Relaxed structures: MgPb3S4

In MgPb3S4, every Pb atom was replaced by Cd or Sn. Each began in the structure of MgPb3S4, and the atoms and the lattice relaxed within its symmetry.

MgPb3S4 (R-3m), relaxed in vdW-DF2 (VASP):
{"group": "R-3m", "cell": {"a": 4.193, "c": 41.941}, "sites": [["Mg", "3a", 0, 0, 0], ["Pb", "3b", 0, 0, 0.5], ["Pb", "6c", 0, 0, 0.2547], ["S", "6c", 0, 0, 0.1226], ["S", "6c", 0, 0, 0.3662]]}

MgCd3S4 (R-3m), relaxed in r2SCAN (VASP):
{"group": "R-3m", "cell": {"a": 3.815, "c": 37.453}, "sites": [["Cd", "3b", 0, 0, 0.5], ["Cd", "6c", 0, 0, 0.2517], ["Mg", "3a", 0, 0, 0], ["S", "6c", 0, 0, 0.1241], ["S", "6c", 0, 0, 0.372]]}

MgCd3S4 (R-3m), relaxed in PBEsol (VASP):
{"group": "R-3m", "cell": {"a": 3.786, "c": 37.095}, "sites": [["Cd", "3b", 0, 0, 0.5], ["Cd", "6c", 0, 0, 0.2516], ["Mg", "3a", 0, 0, 0], ["S", "6c", 0, 0, 0.1242], ["S", "6c", 0, 0, 0.3723]]}

MgSn3S4 (R-3m), unstable to distortion according to a learned potential, relaxed in PBEsol (VASP):
{"group": "R-3m", "cell": {"a": 3.968, "c": 39.298}, "sites": [["Mg", "3a", 0, 0, 0], ["S", "6c", 0, 0, 0.1232], ["S", "6c", 0, 0, 0.3684], ["Sn", "3b", 0, 0, 0.5], ["Sn", "6c", 0, 0, 0.2534]]}

MgSn3S4 (R-3m), unstable to distortion according to a learned potential, relaxed in vdW-DF2 (VASP):
{"group": "R-3m", "cell": {"a": 4.137, "c": 41.182}, "sites": [["Mg", "3a", 0, 0, 0], ["S", "6c", 0, 0, 0.1229], ["S", "6c", 0, 0, 0.3673], ["Sn", "3b", 0, 0, 0.5], ["Sn", "6c", 0, 0, 0.254]]}

MgSn3S4 (R-3m), held on the lattice of MgPb3S4, relaxed in r2SCAN (VASP):
{"group": "R-3m", "cell": {"a": 4.069, "c": 40.723}, "sites": [["Mg", "3a", 0, 0, 0], ["S", "6c", 0, 0, 0.1233], ["S", "6c", 0, 0, 0.3684], ["Sn", "3b", 0, 0, 0.5], ["Sn", "6c", 0, 0, 0.2533]]}

MgSn3S4 (R-3m), held on the lattice of MgPb3S4, relaxed in PBEsol (VASP):
{"group": "R-3m", "cell": {"a": 4.036, "c": 40.179}, "sites": [["Mg", "3a", 0, 0, 0], ["S", "6c", 0, 0, 0.1233], ["S", "6c", 0, 0, 0.3686], ["Sn", "3b", 0, 0, 0.5], ["Sn", "6c", 0, 0, 0.2533]]}
